Crystal record: KVSe2 (P63/mmc)

This crystal was built from KNbSe2 (P63/mmc) by replacing Nb by V.

How was it computed?
We optimised the atoms and lattice with plane-wave r2SCAN in our DFT code, keeping the symmetry. We then ran G0W0@PBEsol (VASP) on the result. For comparison we relaxed it with PBEsol (VASP) and the machine-learned potential MACE-MPA-0.

Computing times, on virtual CPUs of a shared Intel Xeon server
Method | k-points | One run
r2SCAN (our DFT code) | 8×8×2 | 92 s on 1 CPU
r2SCAN (VASP) | 8×8×2 | not given
PBEsol (VASP) | 8×8×2 | not given
MS2 (GPAW) | 8×8×2 | not given
G0W0@PBEsol (VASP) | 6×6×1 | not given
MACE-MPA-0 | n/a | under 1 s on 1 CPU
PBEsol+DMFT (w2dynamics) | 12×12×2 | not given
One run is the wall time to compute the 8-atom cell from scratch, at fixed geometry with those k-points, plus any analysis of its bands, orbitals and charges, which differs between methods. DMFT's k-points and times are for primitive cells, which can have fewer atoms, and one run covers its bands and all the iterations of its loop.

The G0W0@PBEsol gap is rough, as its basis and k-mesh aren't fully converged.

Where are the atoms?
The crystal is hexagonal (P63/mmc). Its primitive cell in POSCAR format:
KVSe2
1.0
3.5246 0 0
-1.7623 3.0524 0
0 0 15.9847
K Se V
2 4 2
Direct
0 0 0.5
0 0 0
0.6667 0.3333 0.655
0.6667 0.3333 0.845
0.3333 0.6667 0.155
0.3333 0.6667 0.345
0 0 0.75
0 0 0.25

V has 6 Se at 2.54 Å.

What does the calculation predict?
Property | r2SCAN | G0W0@PBEsol | PBEsol | MACE-MPA-0
Band gap (eV) | 0.35 | 0.64 | 0.42 | n/a
Formation energy (eV/atom) | −0.968 | n/a | −0.861 | −0.822
Volume per atom (Å³) | 21.50 | n/a | 20.73 | 23.27
Bulk modulus (GPa) | 60 | n/a | 61 | 43
Harmonic-mean electron mass (m_e) | 0.969 | n/a | n/a | n/a
Harmonic-mean hole mass (m_e) | 1.05 | n/a | n/a | n/a

In r2SCAN the gap is indirect; the valence edge is mainly V d; the conduction edge is mainly V d. The hybrid revPBE0 in the program VASP has no result, as it failed a test of convergence. The hybrid HSE06 in the program VASP has no result, as it failed a test of convergence. Dynamical mean-field theory (PBEsol+DMFT in w2dynamics; U = 4.9 eV and J = 0.64 eV on V d; a static U of 3 eV on Se p) describes the paramagnet at 600 K. Such results depend on U and J, and some true Mott insulators stay metals. The paramagnet is a semimetal, or has a gap too narrow to survive at this temperature. It has no large unscreened d moment.

What is known of its stability?
At 0 K, PBEsol finds no imaginary vibration at the zone centre.